Relaxed structures: PbMg2I6

A uniaxial stress strained PbMg2I6 along [0001]. Positive strain is tensile. Indices refer to the conventional cell of the ordered crystal (R3m). The atoms and the rest of the lattice relaxed, so that the only stress is the imposed one.

PbMg2I6 (R3m), -0.8% uniaxial strain along [0001], relaxed in PBE+D3(BJ) (VASP):
{"group": "R3m", "cell": {"a": 4.233, "c": 62.286}, "sites": [["I", "3a", 0, 0, 0.1354], ["I", "3a", 0, 0, 0.2553], ["I", "3a", 0, 0, 0.3615], ["I", "3a", 0, 0, 0.6424], ["I", "3a", 0, 0, 0.7496], ["I", "3a", 0, 0, 0.8557], ["Mg", "3a", 0, 0, 0.002], ["Mg", "3a", 0, 0, 0.4425], ["Pb", "3a", 0, 0, 0.5555]]}

PbMg2I6 (R3m), -1.6% uniaxial strain along [0001], relaxed in PBE+D3(BJ) (VASP):
{"group": "R3m", "cell": {"a": 4.239, "c": 61.783}, "sites": [["I", "3a", 0, 0, 0.1444], ["I", "3a", 0, 0, 0.2505], ["I", "3a", 0, 0, 0.3577], ["I", "3a", 0, 0, 0.6383], ["I", "3a", 0, 0, 0.7445], ["I", "3a", 0, 0, 0.8645], ["Mg", "3a", 0, 0, 0.5575], ["Mg", "3a", 0, 0, 0.998], ["Pb", "3a", 0, 0, 0.4445]]}

PbMg2I6 (R3m), -2.4% uniaxial strain along [0001], relaxed in PBE+D3(BJ) (VASP):
{"group": "R3m", "cell": {"a": 4.245, "c": 61.281}, "sites": [["I", "3a", 0, 0, 0.1446], ["I", "3a", 0, 0, 0.2506], ["I", "3a", 0, 0, 0.3578], ["I", "3a", 0, 0, 0.6382], ["I", "3a", 0, 0, 0.7444], ["I", "3a", 0, 0, 0.8644], ["Mg", "3a", 0, 0, 0.5575], ["Mg", "3a", 0, 0, 0.998], ["Pb", "3a", 0, 0, 0.4445]]}

PbMg2I6 (R3m), -2.4% uniaxial strain along [0001], other dimensions held, relaxed in PBE+D3(BJ) (VASP):
{"group": "R3m", "cell": {"a": 4.228, "c": 61.281}, "sites": [["I", "3a", 0, 0, 0.1357], ["I", "3a", 0, 0, 0.2557], ["I", "3a", 0, 0, 0.3619], ["I", "3a", 0, 0, 0.6421], ["I", "3a", 0, 0, 0.7493], ["I", "3a", 0, 0, 0.8553], ["Mg", "3a", 0, 0, 0.002], ["Mg", "3a", 0, 0, 0.4425], ["Pb", "3a", 0, 0, 0.5555]]}
